Relaxed structures: Hf2Zr2TiN5

In Hf2Zr2TiN5, one Hf atom in 8 (site 2 of 2) was replaced by Sn or Pb. All runs used one cell of 40 atoms, in which the atoms and the lattice relaxed.

Hf2Zr2TiN5 (R3m), relaxed in r2SCAN+rVV10:
{"group": "R3m", "cell": {"a": 3.176, "c": 38.868}, "sites": [["Hf", "3a", 0, 0, 0.2026], ["Hf", "3a", 0, 0, 0.3994], ["N", "3a", 0, 0, 0.0983], ["N", "3a", 0, 0, 0.2963], ["N", "3a", 0, 0, 0.5035], ["N", "3a", 0, 0, 0.6996], ["N", "3a", 0, 0, 0.9019], ["Ti", "3a", 0, 0, 0.6006], ["Zr", "3a", 0, 0, 0.8008], ["Zr", "3a", 0, 0, 0.9969]]}

Sn substituting for Hf (site 2 of 2) in Hf2Zr2TiN5 (R3m), 1 in 8, relaxed in r2SCAN:
{"group": "R3m", "cell": {"a": 6.387, "c": 39.029}, "sites": [["Hf", "3a", 0, 0, 0.0999], ["Hf", "9b", 0.1672, 0.3343, 0.434], ["Hf", "9b", 0.1674, 0.3348, 0.631], ["N", "3a", 0, 0, 0.2036], ["N", "3a", 0, 0, 0.4017], ["N", "3a", 0, 0, 0.5984], ["N", "3a", 0, 0, 0.8003], ["N", "3a", 0, 0, 0.9959], ["N", "9b", 0.0006, 0.5003, 0.8003], ["N", "9b", 0.001, 0.5005, 0.5983], ["N", "9b", 0.0034, 0.5017, 0.9966], ["N", "9b", 0.0035, 0.5018, 0.4023], ["N", "9b", 0.1677, 0.3355, 0.5369], ["Sn", "3a", 0, 0, 0.2963], ["Ti", "3a", 0, 0, 0.8975], ["Ti", "9b", 0.1721, 0.3443, 0.2316], ["Zr", "3a", 0, 0, 0.5033], ["Zr", "3a", 0, 0, 0.7009], ["Zr", "9b", 0.0012, 0.5006, 0.5033], ["Zr", "9b", 0.008, 0.504, 0.6997]]}

Sn substituting for Hf (site 2 of 2) in Hf2Zr2TiN5 (R3m), 1 in 8, relaxed in PBEsol:
{"group": "R3m", "cell": {"a": 6.35, "c": 38.726}, "sites": [["Hf", "3a", 0, 0, 0.8999], ["Hf", "9b", 0.0008, 0.5004, 0.8993], ["Hf", "9b", 0.0011, 0.5005, 0.7024], ["N", "3a", 0, 0, 0.0033], ["N", "3a", 0, 0, 0.1994], ["N", "3a", 0, 0, 0.402], ["N", "3a", 0, 0, 0.5986], ["N", "3a", 0, 0, 0.7963], ["N", "9b", 0.0016, 0.5008, 0.7966], ["N", "9b", 0.167, 0.3341, 0.5327], ["N", "9b", 0.1671, 0.3341, 0.3361], ["N", "9b", 0.1678, 0.3355, 0.9316], ["N", "9b", 0.1683, 0.3365, 0.7356], ["Sn", "3a", 0, 0, 0.7037], ["Ti", "3a", 0, 0, 0.1023], ["Ti", "9b", 0.0105, 0.5052, 0.1015], ["Zr", "3a", 0, 0, 0.299], ["Zr", "3a", 0, 0, 0.4969], ["Zr", "9b", 0.1671, 0.3342, 0.8303], ["Zr", "9b", 0.1693, 0.3385, 0.6335]]}

Sn substituting for Hf (site 2 of 2) in Hf2Zr2TiN5 (R3m), 1 in 8, relaxed in r2SCAN+rVV10:
{"group": "R3m", "cell": {"a": 6.372, "c": 38.941}, "sites": [["Hf", "3a", 0, 0, 0.9001], ["Hf", "9b", 0.0009, 0.5005, 0.8993], ["Hf", "9b", 0.0014, 0.5007, 0.7023], ["N", "3a", 0, 0, 0.004], ["N", "3a", 0, 0, 0.1996], ["N", "3a", 0, 0, 0.4016], ["N", "3a", 0, 0, 0.5984], ["N", "3a", 0, 0, 0.7963], ["N", "9b", 0.0022, 0.5011, 0.7964], ["N", "9b", 0.1668, 0.3335, 0.7351], ["N", "9b", 0.167, 0.334, 0.533], ["N", "9b", 0.1684, 0.3368, 0.931], ["N", "9b", 0.1687, 0.3375, 0.3368], ["Sn", "3a", 0, 0, 0.7037], ["Ti", "3a", 0, 0, 0.1023], ["Ti", "9b", 0.0103, 0.5052, 0.1017], ["Zr", "3a", 0, 0, 0.2992], ["Zr", "3a", 0, 0, 0.4967], ["Zr", "9b", 0.1672, 0.3344, 0.8301], ["Zr", "9b", 0.1705, 0.3411, 0.6336]]}

Pb substituting for Hf (site 2 of 2) in Hf2Zr2TiN5 (R3m), 1 in 8, relaxed in r2SCAN (doubtful):
{"group": "R3m", "cell": {"a": 6.436, "c": 39.062}, "sites": [["Hf", "3a", 0, 0, 0.8994], ["Hf", "9b", 0.0008, 0.5004, 0.7021], ["Hf", "9b", 0.1668, 0.3335, 0.2325], ["N", "3a", 0, 0, 0.003], ["N", "3a", 0, 0, 0.1998], ["N", "3a", 0, 0, 0.4016], ["N", "3a", 0, 0, 0.5978], ["N", "3a", 0, 0, 0.7962], ["N", "9b", 0.0011, 0.5005, 0.5978], ["N", "9b", 0.0221, 0.511, 0.0003], ["N", "9b", 0.167, 0.334, 0.1309], ["N", "9b", 0.1672, 0.3344, 0.5331], ["N", "9b", 0.1843, 0.3686, 0.737], ["Pb", "3a", 0, 0, 0.7055], ["Ti", "3a", 0, 0, 0.1019], ["Ti", "9b", 0.0168, 0.5084, 0.1025], ["Zr", "3a", 0, 0, 0.2978], ["Zr", "3a", 0, 0, 0.4977], ["Zr", "9b", 0.0001, 0.5, 0.4969], ["Zr", "9b", 0.1675, 0.3349, 0.6333]]}

Pb substituting for Hf (site 2 of 2) in Hf2Zr2TiN5 (R3m), 1 in 8, relaxed in PBEsol:
{"group": "R3m", "cell": {"a": 6.389, "c": 38.804}, "sites": [["Hf", "3a", 0, 0, 0.1008], ["Hf", "9b", 0.0002, 0.5001, 0.1009], ["Hf", "9b", 0.167, 0.3339, 0.6311], ["N", "3a", 0, 0, 0.2038], ["N", "3a", 0, 0, 0.4018], ["N", "3a", 0, 0, 0.598], ["N", "3a", 0, 0, 0.8005], ["N", "3a", 0, 0, 0.9973], ["N", "9b", 0.001, 0.5005, 0.8006], ["N", "9b", 0.0018, 0.5009, 0.2025], ["N", "9b", 0.0331, 0.5166, 0.5958], ["N", "9b", 0.1675, 0.335, 0.7352], ["N", "9b", 0.1772, 0.3545, 0.3333], ["Pb", "3a", 0, 0, 0.2949], ["Ti", "3a", 0, 0, 0.8976], ["Ti", "9b", 0.1741, 0.3482, 0.2312], ["Zr", "3a", 0, 0, 0.5022], ["Zr", "3a", 0, 0, 0.7023], ["Zr", "9b", 0.0016, 0.5008, 0.7], ["Zr", "9b", 0.1668, 0.3335, 0.8362]]}

Pb substituting for Hf (site 2 of 2) in Hf2Zr2TiN5 (R3m), 1 in 8, relaxed in r2SCAN+rVV10:
{"group": "R3m", "cell": {"a": 6.42, "c": 38.979}, "sites": [["Hf", "3a", 0, 0, 0.8994], ["Hf", "9b", 0.0008, 0.5004, 0.7022], ["Hf", "9b", 0.1667, 0.3335, 0.2325], ["N", "3a", 0, 0, 0.0031], ["N", "3a", 0, 0, 0.1997], ["N", "3a", 0, 0, 0.4016], ["N", "3a", 0, 0, 0.5979], ["N", "3a", 0, 0, 0.7961], ["N", "9b", 0.0012, 0.5006, 0.5978], ["N", "9b", 0.0219, 0.511, 0.0003], ["N", "9b", 0.1671, 0.3342, 0.1309], ["N", "9b", 0.1672, 0.3343, 0.533], ["N", "9b", 0.1839, 0.3677, 0.7372], ["Pb", "3a", 0, 0, 0.7053], ["Ti", "3a", 0, 0, 0.1021], ["Ti", "9b", 0.0156, 0.5078, 0.1023], ["Zr", "3a", 0, 0, 0.2977], ["Zr", "3a", 0, 0, 0.4977], ["Zr", "9b", 0.0001, 0.5001, 0.497], ["Zr", "9b", 0.1675, 0.3351, 0.6333]]}
